Triclinic Cd2Mg3ZnS6 from first principles

Cd2Mg3ZnS6 was modelled from CdZn2Te3 (Imm2; itself made from ZnTe by substitution) by replacing 75% of the Zn by Mg in an ordered pattern, then replacing Te by S.

The DFT code relaxed the cell in PBEsol, with the DFT code's soft PAW datasets, plane waves to 420 eV, Gaussian smearing of 0.02 eV. A copy was also relaxed with the hybrid HSE06 and the machine-learned potential MACE-MPA-0.

Computing times, on virtual CPUs of a shared AMD EPYC server
Method | k-points | One run
PBEsol | 4×4×4 | 79 s on 1 CPU
r2SCAN | 4×4×4 | 77 s on 1 CPU
r2SCAN0 | 3×3×3 | 1.9 min on 2 CPUs
HSE06 | 3×3×3 | 73 s on 2 CPUs
MACE-MPA-0 | n/a | under 1 s on 1 CPU
One run is the wall time to compute the 12-atom cell from scratch, at fixed geometry with those k-points, plus any analysis of its bands, orbitals and charges, which differs between methods. Semilocal runs correct the energies, forces and stresses of r2SCAN0 and HSE06 for a coarse k-mesh, and a single run's time leaves them out.

The formation energy's elemental references include the S8 molecule. The HSE06 k-mesh is coarse, which can put its gap about 0.05 eV off.

Property | PBEsol | HSE06 | MACE-MPA-0
Band gap (eV) | 2.17 | 3.31 | n/a
Formation energy (eV/atom) | −1.058 | −1.205 | −1.056
Volume per atom (Å³) | 22.62 | 23.08 | 23.59
Mean static permittivity | 7.9 | n/a | n/a
Bulk modulus (GPa) | 62 | 61 | 56
Harmonic-mean electron mass (m_e) | 0.205 | 0.232 | n/a

In PBEsol the gap is direct; the valence edge is mainly S p. r2SCAN0 typically makes a semiconductor's gap 0.7 eV too wide. The hybrid r2SCAN0 in a DFT program disagrees on the band gap, giving 4.34 eV.

At 0 K, PBEsol finds no imaginary vibration at the zone centre.

The crystal is triclinic (P1). Its primitive cell in POSCAR format:
Cd2Mg3ZnS6
1.0
2.0017 -6.0011 2.8223
-2.0039 -6.0023 -2.8233
4.0059 0.0003 -5.6457
Mg Zn Cd S
3 1 2 6
Direct
0.9188 0.4223 0.25
0.4173 0.9166 0.7514
0.5822 0.0833 0.2511
0.082 0.5822 0.7493
0.7519 0.2487 0.7485
0.2479 0.7467 0.2494
0.5468 0.793 0.1236
0.0512 0.3018 0.6249
0.7199 0.9384 0.6266
0.2043 0.4546 0.1077
0.8688 0.134 0.1328
0.3589 0.6285 0.6346